Relaxed structures: TiPt3Se4Te4

In TiPt3Se4Te4, every Pt atom was replaced by Zr or Hf. Each began in the structure of TiPt3Se4Te4, and the atoms and the lattice relaxed within its symmetry.

TiPt3Se4Te4 (P3m1), relaxed in PBE+D3(BJ) (GPAW):
{"group": "P3m1", "cell": {"a": 3.836, "c": 20.965}, "sites": [["Pt", "1a", 0, 0, 0.2687], ["Pt", "1a", 0, 0, 0.5079], ["Pt", "1a", 0, 0, 0.7334], ["Se", "1b", "1/3", "2/3", 0.6741], ["Se", "1c", "2/3", "1/3", 0.3303], ["Se", "1c", "2/3", "1/3", 0.5697], ["Se", "1c", "2/3", "1/3", 0.7929], ["Te", "1b", "1/3", "2/3", 0.2004], ["Te", "1b", "1/3", "2/3", 0.4404], ["Te", "1b", "1/3", "2/3", 0.9146], ["Te", "1c", "2/3", "1/3", 0.0737], ["Ti", "1a", 0, 0, 0.9939]]}

TiHf3Se4Te4 (P3m1), held on the lattice of TiPt3Se4Te4, relaxed in PBE+D3(BJ) (GPAW):
{"group": "P3m1", "cell": {"a": 3.836, "c": 20.965}, "sites": [["Hf", "1a", 0, 0, 0.2578], ["Hf", "1a", 0, 0, 0.5123], ["Hf", "1a", 0, 0, 0.747], ["Se", "1b", "1/3", "2/3", 0.6805], ["Se", "1c", "2/3", "1/3", 0.3231], ["Se", "1c", "2/3", "1/3", 0.5773], ["Se", "1c", "2/3", "1/3", 0.8156], ["Te", "1b", "1/3", "2/3", 0.1754], ["Te", "1b", "1/3", "2/3", 0.4304], ["Te", "1b", "1/3", "2/3", 0.9217], ["Te", "1c", "2/3", "1/3", 0.0658], ["Ti", "1a", 0, 0, 0.9931]]}
